Relaxed structures: Mg2CdZnTe4

Hydrostatic pressure was applied to Mg2CdZnTe4. The atoms and the lattice relaxed at each pressure.

Mg2CdZnTe4 (P-4m2), relaxed in LDA (Quantum ESPRESSO):
{"group": "P-4m2", "cell": {"a": 4.442, "c": 12.619}, "sites": [["Cd", "1d", 0, 0, 0.5], ["Mg", "2f", 0.5, 0.5, 0.2413], ["Te", "2g", 0, 0.5, 0.1128], ["Te", "2g", 0, 0.5, 0.6313], ["Zn", "1a", 0, 0, 0]]}

Mg2CdZnTe4 (P-4m2), relaxed in rSCAN (VASP):
{"group": "P-4m2", "cell": {"a": 4.519, "c": 12.841}, "sites": [["Cd", "1d", 0, 0, 0.5], ["Mg", "2f", 0.5, 0.5, 0.241], ["Te", "2g", 0, 0.5, 0.1136], ["Te", "2g", 0, 0.5, 0.6326], ["Zn", "1a", 0, 0, 0]]}

Mg2CdZnTe4 (P-4m2), relaxed in rMS-RPBEl (VASP):
{"group": "P-4m2", "cell": {"a": 4.553, "c": 12.994}, "sites": [["Cd", "1d", 0, 0, 0.5], ["Mg", "2f", 0.5, 0.5, 0.2414], ["Te", "2g", 0, 0.5, 0.1129], ["Te", "2g", 0, 0.5, 0.631], ["Zn", "1a", 0, 0, 0]]}

Mg2CdZnTe4 (P-4m2), at 1.5 GPa, relaxed in r2SCAN (our DFT code):
{"group": "P-4m2", "cell": {"a": 4.468, "c": 12.707}, "sites": [["Cd", "1d", 0, 0, 0.5], ["Mg", "2f", 0.5, 0.5, 0.241], ["Te", "2g", 0, 0.5, 0.1135], ["Te", "2g", 0, 0.5, 0.6326], ["Zn", "1a", 0, 0, 0]]}

Mg2CdZnTe4 (P-4m2), at 1.5 GPa, relaxed in PBEsol (VASP):
{"group": "P-4m2", "cell": {"a": 4.441, "c": 12.628}, "sites": [["Cd", "1d", 0, 0, 0.5], ["Mg", "2f", 0.5, 0.5, 0.2412], ["Te", "2g", 0, 0.5, 0.1128], ["Te", "2g", 0, 0.5, 0.6316], ["Zn", "1a", 0, 0, 0]]}

Mg2CdZnTe4 (P-4m2), at 1.5 GPa, relaxed in LDA (Quantum ESPRESSO):
{"group": "P-4m2", "cell": {"a": 4.395, "c": 12.49}, "sites": [["Cd", "1d", 0, 0, 0.5], ["Mg", "2f", 0.5, 0.5, 0.2412], ["Te", "2g", 0, 0.5, 0.1129], ["Te", "2g", 0, 0.5, 0.6318], ["Zn", "1a", 0, 0, 0]]}

Mg2CdZnTe4 (P-4m2), at 1.5 GPa, relaxed in rSCAN (VASP):
{"group": "P-4m2", "cell": {"a": 4.467, "c": 12.706}, "sites": [["Cd", "1d", 0, 0, 0.5], ["Mg", "2f", 0.5, 0.5, 0.2409], ["Te", "2g", 0, 0.5, 0.1136], ["Te", "2g", 0, 0.5, 0.6329], ["Zn", "1a", 0, 0, 0]]}

Mg2CdZnTe4 (P-4m2), at 1.5 GPa, relaxed in rMS-RPBEl (VASP):
{"group": "P-4m2", "cell": {"a": 4.497, "c": 12.799}, "sites": [["Cd", "1d", 0, 0, 0.5], ["Mg", "2f", 0.5, 0.5, 0.2413], ["Te", "2g", 0, 0.5, 0.1128], ["Te", "2g", 0, 0.5, 0.6313], ["Zn", "1a", 0, 0, 0]]}

Mg2CdZnTe4 (P-4m2), at 3 GPa, relaxed in r2SCAN (our DFT code):
{"group": "P-4m2", "cell": {"a": 4.423, "c": 12.588}, "sites": [["Cd", "1d", 0, 0, 0.5], ["Mg", "2f", 0.5, 0.5, 0.2409], ["Te", "2g", 0, 0.5, 0.1135], ["Te", "2g", 0, 0.5, 0.6329], ["Zn", "1a", 0, 0, 0]]}

Mg2CdZnTe4 (P-4m2), at 3 GPa, relaxed in PBEsol (VASP):
{"group": "P-4m2", "cell": {"a": 4.396, "c": 12.506}, "sites": [["Cd", "1d", 0, 0, 0.5], ["Mg", "2f", 0.5, 0.5, 0.241], ["Te", "2g", 0, 0.5, 0.1129], ["Te", "2g", 0, 0.5, 0.632], ["Zn", "1a", 0, 0, 0]]}

Mg2CdZnTe4 (P-4m2), at 3 GPa, relaxed in LDA (Quantum ESPRESSO):
{"group": "P-4m2", "cell": {"a": 4.354, "c": 12.377}, "sites": [["Cd", "1d", 0, 0, 0.5], ["Mg", "2f", 0.5, 0.5, 0.2411], ["Te", "2g", 0, 0.5, 0.1131], ["Te", "2g", 0, 0.5, 0.6322], ["Zn", "1a", 0, 0, 0]]}

Mg2CdZnTe4 (P-4m2), at 3 GPa, relaxed in rSCAN (VASP):
{"group": "P-4m2", "cell": {"a": 4.423, "c": 12.581}, "sites": [["Cd", "1d", 0, 0, 0.5], ["Mg", "2f", 0.5, 0.5, 0.2408], ["Te", "2g", 0, 0.5, 0.1137], ["Te", "2g", 0, 0.5, 0.6332], ["Zn", "1a", 0, 0, 0]]}

Mg2CdZnTe4 (P-4m2), at 3 GPa, relaxed in rMS-RPBEl (VASP):
{"group": "P-4m2", "cell": {"a": 4.451, "c": 12.647}, "sites": [["Cd", "1d", 0, 0, 0.5], ["Mg", "2f", 0.5, 0.5, 0.2412], ["Te", "2g", 0, 0.5, 0.1128], ["Te", "2g", 0, 0.5, 0.6315], ["Zn", "1a", 0, 0, 0]]}

Mg2CdZnTe4 (P-4m2), at 6 GPa, relaxed in r2SCAN (our DFT code):
{"group": "P-4m2", "cell": {"a": 4.346, "c": 12.389}, "sites": [["Cd", "1d", 0, 0, 0.5], ["Mg", "2f", 0.5, 0.5, 0.2407], ["Te", "2g", 0, 0.5, 0.1136], ["Te", "2g", 0, 0.5, 0.6334], ["Zn", "1a", 0, 0, 0]]}

Mg2CdZnTe4 (P-4m2), at 6 GPa, relaxed in PBEsol (VASP):
{"group": "P-4m2", "cell": {"a": 4.321, "c": 12.306}, "sites": [["Cd", "1d", 0, 0, 0.5], ["Mg", "2f", 0.5, 0.5, 0.2409], ["Te", "2g", 0, 0.5, 0.1131], ["Te", "2g", 0, 0.5, 0.6326], ["Zn", "1a", 0, 0, 0]]}

Mg2CdZnTe4 (P-4m2), at 6 GPa, relaxed in LDA (Quantum ESPRESSO):
{"group": "P-4m2", "cell": {"a": 4.286, "c": 12.186}, "sites": [["Cd", "1d", 0, 0, 0.5], ["Mg", "2f", 0.5, 0.5, 0.2409], ["Te", "2g", 0, 0.5, 0.1133], ["Te", "2g", 0, 0.5, 0.6329], ["Zn", "1a", 0, 0, 0]]}

Mg2CdZnTe4 (P-4m2), at 6 GPa, relaxed in rSCAN (VASP):
{"group": "P-4m2", "cell": {"a": 4.348, "c": 12.379}, "sites": [["Cd", "1d", 0, 0, 0.5], ["Mg", "2f", 0.5, 0.5, 0.2407], ["Te", "2g", 0, 0.5, 0.1138], ["Te", "2g", 0, 0.5, 0.6337], ["Zn", "1a", 0, 0, 0]]}

Mg2CdZnTe4 (P-4m2), at 6 GPa, relaxed in rMS-RPBEl (VASP):
{"group": "P-4m2", "cell": {"a": 4.379, "c": 12.405}, "sites": [["Cd", "1d", 0, 0, 0.5], ["Mg", "2f", 0.5, 0.5, 0.2409], ["Te", "2g", 0, 0.5, 0.1128], ["Te", "2g", 0, 0.5, 0.632], ["Zn", "1a", 0, 0, 0]]}
